Computed properties of Ni2RhAl5 (P2)

Ni2RhAl5 was built from Ni2AgAl5 (P2; itself made from Al by substitution) by replacing Ag by Rh.

How was it computed?
The geometry is from r2SCAN (VASP, 500 eV cutoff) under symmetry constraints. Values from the machine-learned potential SevenNet-l3i5 follow a separate relaxation.

Computing times, on virtual CPUs of a shared Intel Xeon server
Method | k-points | One run
r2SCAN (VASP) | 9×8×9 | not given
SevenNet-l3i5 | n/a | under 1 s on 1 CPU
PBEsol+DMFT (w2dynamics) | 8×8×6 | 13 min on 8 CPUs
One run is the wall time to compute the 8-atom cell from scratch, at fixed geometry with those k-points, plus any analysis of its bands, orbitals and charges, which differs between methods. DMFT's k-points and times are for primitive cells, which can have fewer atoms, and one run covers its bands and all the iterations of its loop.

The properties listed below are for a state with no moment on Ni. The density of states is a broadened average over interpolated bands, and can be 20% or more from the value at the Fermi level itself.

What does the calculation predict?
Property | r2SCAN | SevenNet-l3i5
Formation energy (eV/atom) | −0.512 | −0.549
Volume per atom (Å³) | 13.29 | 13.59
Bulk modulus (GPa) | n/a | 147
Density of states at E_F (states/eV per atom) | 0.32 | n/a

It has no band gap in r2SCAN, and the states at the Fermi level are mainly Ni d and Rh d. Dynamical mean-field theory (PBEsol+DMFT in w2dynamics; U = 8.5 eV and J = 0.93 eV on Ni d; U = 4.5 eV and J = 0.67 eV on Rh d) describes the paramagnet at 600 K. Such results depend on U and J. The paramagnet is a Fermi liquid. It has a mass enhancement of 1.1 and no large unscreened d moment.

What is known of its stability?
At 0 K, SevenNet-l3i5 finds no imaginary vibration in a supercell of 64 atoms.

Where are the atoms?
The crystal is monoclinic (P2). Its primitive cell in extended XYZ format, in Å:
8
Lattice="4.5613 0 0.1219 0 5.2295 0 -1.4124 0 4.4178" pbc="T T T"
Al 0 2.381 0
Al -0.706 4.012 2.209
Al 2.281 4.018 0.061
Al 1.574 0.118 2.27
Al 1.574 2.619 2.27
Ni 0 5.011 0
Ni 2.281 1.373 0.061
Rh -0.706 1.385 2.209